Crystal record: CsZnCoF6 (Imma)

The starting structure is Materials Project mp-1225874.

Method
VASP relaxed the atoms and the lattice in PBE+U, with PBE PAW potentials (F, Co, Zn, Cs_sv), a 520 eV cutoff, Gaussian smearing of 0.05 eV, U = 3.32 eV on Co d and 4×4×4 k-points along the computed cell's own vectors. r2SCAN was run once at that geometry, with no U, from the same starting spins. The spins are collinear and spin–orbit coupling is left out, so no moment has an orbital part. An atom's moment is the part within a sphere round it, so the atoms' moments needn't add up to the cell's. In a test, such moments on V to Ni lay typically 0.2 to 0.4 μB from measured ordered moments. In a test, a search of spin orders like the one below ended with antiparallel spins for three in four known antiferromagnets, and with parallel ones for seven in eight ferromagnets.

Computing times, on virtual CPUs of a shared Intel Xeon server
Method | k-points | Work | Runs | Total CPU time
PBE+U (VASP) | 4×4×4 | 1 cell of 18 atoms, relaxed | 11 | 5.1 h
r2SCAN (VASP) | 4×4×4 | 1 cell of 18 atoms, fixed geometry | 1 | 6.2 h
A total includes any relaxation, mostly from another method's geometry, and further runs for band edges, spin states, other properties or references, whose cells and meshes can differ.

The PBE+U formation energy is against the pure elements, each relaxed by the same method but with no U on Co. It includes the fitted corrections of Wang et al. (2021) that the Materials Project uses: −0.462 eV for each F and −1.638 eV for each Co. In a test on known compounds, such values lay typically 0.05 eV per atom from measured enthalpies, and over 0.18 in one case of ten. It doesn't show whether the crystal is stable against other compounds.

Structure
The crystal is orthorhombic (Imma). Its 18-atom cell in JSON:
{"lattice_angstrom": [[-3.6662, 3.7585, 5.281], [3.6662, -3.7585, 5.281], [3.6662, 3.7585, -5.281]], "species": ["F", "F", "F", "F", "F", "F", "F", "F", "F", "F", "F", "F", "Co", "Co", "Zn", "Zn", "Cs", "Cs"], "fractional": [[0.3055, 0.5555, 0.75], [0.9228, 0.1728, 0.75], [0.3302, 0.1929, 0.7713], [0.9216, 0.5588, 0.7287], [0.3302, 0.5588, 0.1372], [0.9216, 0.1929, 0.3628], [0.6945, 0.4445, 0.25], [0.0772, 0.8272, 0.25], [0.6698, 0.8071, 0.2287], [0.0784, 0.4412, 0.2713], [0.6698, 0.4412, 0.8628], [0.0784, 0.8071, 0.6372], [0.0, 0.5, 0.5], [0.5, 0.5, 0.0], [0.0, 0.5, 0.0], [0.0, 0.0, 0.5], [0.3742, 0.1242, 0.25], [0.6258, 0.8758, 0.75]]}

Spin moments in μB, in the same order of atoms:
PBE+U: 0.00 0.00 −0.11 0.11 −0.11 0.11 0.00 0.00 −0.11 0.11 −0.11 0.11 3.24 −3.24 0.00 0.00 0.00 0.00
r2SCAN: 0.00 0.00 −0.12 0.12 −0.12 0.12 0.00 0.00 −0.12 0.12 −0.12 0.12 3.21 −3.21 0.00 0.00 0.00 0.00

Results
Property | Method and value
Net spin moment of the 18-atom cell | PBE+U gives 0.00 μB, r2SCAN gives 0.00 μB
Formation energy | PBE+U gives −2.598 eV/atom
Volume | PBE+U gives 16.17 Å³ per atom

In PBE+U the state given has antiparallel spins that cancel, and a gap at the computed k-points. Its spins started with sizes of 4 μB on Co. The crystal was first relaxed from a start with parallel spins, and one other pattern of signs was then tried at that geometry. That lay 50 meV per atom of Co below the first state, so it was relaxed in its turn and is the one given. The first had parallel spins, with a net moment of 8.00 μB for this cell. An order that wasn't tried may lie lower. The same was done from low starting moments on Co, which ended 51 meV per atom higher, with no moment on Co. The relaxation kept the symmetry of the atoms and their starting spins. Any distortions of under 0.02 Å were then averaged out.